Computed properties of SrTa7O9 (P4/mmm)

This crystal was built from BaNb7O9 (P4/mmm) by replacing Nb by Ta, then replacing Ba by Sr.

The geometry is from r2SCAN (our DFT code, 500 eV cutoff) under symmetry constraints. Values from the hybrid HSE06 (our DFT code) and PBEsol (our DFT code) follow a separate relaxation.

Computing times, on virtual CPUs of a shared AMD EPYC server
Method | k-points | One run
r2SCAN (our DFT code) | 8×8×3 | 63 s on 1 CPU
PBEsol (our DFT code) | 8×8×3 | 35 s on 1 CPU
rSCAN (VASP) | 8×8×3 | not given
OFR2 (VASP) | 8×8×3 | not given
HSE06 (our DFT code) | 8×8×3 | 52 s on 8 CPUs
One run is the wall time to compute the 17-atom cell from scratch, at fixed geometry with those k-points, plus any analysis of its bands, orbitals and charges, which differs between methods.

HSE06 tends to make a metal's bands too wide and its moments too large, so a GGA is often nearer to measurement. The density of states is a broadened average over interpolated bands, and can be 20% or more from the value at the Fermi level itself.

Property | Method and value
Formation energy (eV/atom) | r2SCAN gives −2.483, HSE06 gives −2.357, PBEsol gives −2.357
Volume per atom (Å³) | r2SCAN gives 12.62, HSE06 gives 12.57, PBEsol gives 12.48
Bulk modulus (GPa) | r2SCAN gives 237, HSE06 gives 240, PBEsol gives 235
Density of states within 0.4 eV of E_F (states/eV per atom) | r2SCAN gives 0.19, HSE06 gives 0.14, PBEsol gives 0.22
Shear modulus (GPa) | r2SCAN gives 142, HSE06 gives 145, PBEsol gives 138
Debye temperature from elasticity (K) | r2SCAN gives 497, HSE06 gives 501, PBEsol gives 490

It has no band gap in r2SCAN, and the states at the Fermi level are mainly Ta d. It has none in HSE06 either. The machine-learned potential MACE-MPA-0 disagrees on the shear modulus, giving 86 GPa.

At 0 K, PBEsol finds no imaginary vibration at the zone centre, though the machine-learned potential MACE-MPA-0 finds it unstable, with imaginary vibration at the zone centre (down to 51i cm⁻¹).

Tetragonal, P4/mmm (No. 123), with a = 4.181 Å, c = 12.275 Å
O 1c (1/2, 1/2, 0), 2e (0, 1/2, 1/2), 2g (0, 0, 0.3342), 4i (0, 1/2, 0.1541)
Ta 1d (1/2, 1/2, 1/2), 2h (1/2, 1/2, 0.1669), 4i (0, 1/2, 0.3266)
Sr 1a (0, 0, 0)